Relaxed structures: W2S2SeTe

Biaxial strain was applied to W2S2SeTe in the (0001) plane. Positive strain is tensile. The atoms and the rest of the lattice relaxed, so that the only stress is the imposed one.

W2S2SeTe (P3m1), relaxed in r2SCAN+D3(BJ) (VASP):
{"group": "P3m1", "cell": {"a": 3.286, "c": 12.952}, "sites": [["S", "1b", "1/3", "2/3", 0.8663], ["S", "1c", "2/3", "1/3", 0.3811], ["Se", "1b", "1/3", "2/3", 0.6198], ["Te", "1c", "2/3", "1/3", 0.1172], ["W", "1b", "1/3", "2/3", 0.2658], ["W", "1c", "2/3", "1/3", 0.7498]]}

W2S2SeTe (P3m1), relaxed in rev-vdW-DF2 (VASP):
{"group": "P3m1", "cell": {"a": 3.29, "c": 12.942}, "sites": [["S", "1b", "1/3", "2/3", 0.868], ["S", "1c", "2/3", "1/3", 0.3822], ["Se", "1b", "1/3", "2/3", 0.6186], ["Te", "1c", "2/3", "1/3", 0.1152], ["W", "1b", "1/3", "2/3", 0.2657], ["W", "1c", "2/3", "1/3", 0.7503]]}

W2S2SeTe (P3m1), -1% biaxial strain in the (0001) plane, relaxed in r2SCAN+D3(BJ) (VASP):
{"group": "P3m1", "cell": {"a": 3.253, "c": 13.003}, "sites": [["S", "1b", "1/3", "2/3", 0.8667], ["S", "1c", "2/3", "1/3", 0.3815], ["Se", "1b", "1/3", "2/3", 0.6195], ["Te", "1c", "2/3", "1/3", 0.1166], ["W", "1b", "1/3", "2/3", 0.2658], ["W", "1c", "2/3", "1/3", 0.7498]]}

W2S2SeTe (P3m1), -1% biaxial strain in the (0001) plane, relaxed in rev-vdW-DF2 (VASP):
{"group": "P3m1", "cell": {"a": 3.257, "c": 12.998}, "sites": [["S", "1b", "1/3", "2/3", 0.8684], ["S", "1c", "2/3", "1/3", 0.3826], ["Se", "1b", "1/3", "2/3", 0.6183], ["Te", "1c", "2/3", "1/3", 0.1147], ["W", "1b", "1/3", "2/3", 0.2656], ["W", "1c", "2/3", "1/3", 0.7504]]}

W2S2SeTe (P3m1), -2% biaxial strain in the (0001) plane, relaxed in r2SCAN+D3(BJ) (VASP):
{"group": "P3m1", "cell": {"a": 3.22, "c": 13.056}, "sites": [["S", "1b", "1/3", "2/3", 0.8672], ["S", "1c", "2/3", "1/3", 0.3819], ["Se", "1b", "1/3", "2/3", 0.6192], ["Te", "1c", "2/3", "1/3", 0.116], ["W", "1b", "1/3", "2/3", 0.2657], ["W", "1c", "2/3", "1/3", 0.7499]]}

W2S2SeTe (P3m1), -2% biaxial strain in the (0001) plane, relaxed in rev-vdW-DF2 (VASP):
{"group": "P3m1", "cell": {"a": 3.224, "c": 13.055}, "sites": [["S", "1b", "1/3", "2/3", 0.8688], ["S", "1c", "2/3", "1/3", 0.383], ["Se", "1b", "1/3", "2/3", 0.6179], ["Te", "1c", "2/3", "1/3", 0.1142], ["W", "1b", "1/3", "2/3", 0.2656], ["W", "1c", "2/3", "1/3", 0.7504]]}

W2S2SeTe (P3m1), -3% biaxial strain in the (0001) plane, relaxed in r2SCAN+D3(BJ) (VASP):
{"group": "P3m1", "cell": {"a": 3.188, "c": 13.11}, "sites": [["S", "1b", "1/3", "2/3", 0.8676], ["S", "1c", "2/3", "1/3", 0.3824], ["Se", "1b", "1/3", "2/3", 0.6188], ["Te", "1c", "2/3", "1/3", 0.1155], ["W", "1b", "1/3", "2/3", 0.2657], ["W", "1c", "2/3", "1/3", 0.7499]]}

W2S2SeTe (P3m1), -3% biaxial strain in the (0001) plane, relaxed in rev-vdW-DF2 (VASP):
{"group": "P3m1", "cell": {"a": 3.191, "c": 13.113}, "sites": [["S", "1b", "1/3", "2/3", 0.8693], ["S", "1c", "2/3", "1/3", 0.3834], ["Se", "1b", "1/3", "2/3", 0.6177], ["Te", "1c", "2/3", "1/3", 0.1136], ["W", "1b", "1/3", "2/3", 0.2655], ["W", "1c", "2/3", "1/3", 0.7505]]}

W2S2SeTe (P3m1), -3% biaxial strain in the (0001) plane, other dimensions held, relaxed in r2SCAN+D3(BJ) (VASP):
{"group": "P3m1", "cell": {"a": 3.188, "c": 12.952}, "sites": [["S", "1b", "1/3", "2/3", 0.8688], ["S", "1c", "2/3", "1/3", 0.3839], ["Se", "1b", "1/3", "2/3", 0.6173], ["Te", "1c", "2/3", "1/3", 0.1141], ["W", "1b", "1/3", "2/3", 0.266], ["W", "1c", "2/3", "1/3", 0.7499]]}

W2S2SeTe (P3m1), -3% biaxial strain in the (0001) plane, other dimensions held, relaxed in rev-vdW-DF2 (VASP):
{"group": "P3m1", "cell": {"a": 3.191, "c": 12.942}, "sites": [["S", "1b", "1/3", "2/3", 0.8708], ["S", "1c", "2/3", "1/3", 0.385], ["Se", "1b", "1/3", "2/3", 0.616], ["Te", "1c", "2/3", "1/3", 0.112], ["W", "1b", "1/3", "2/3", 0.2657], ["W", "1c", "2/3", "1/3", 0.7505]]}
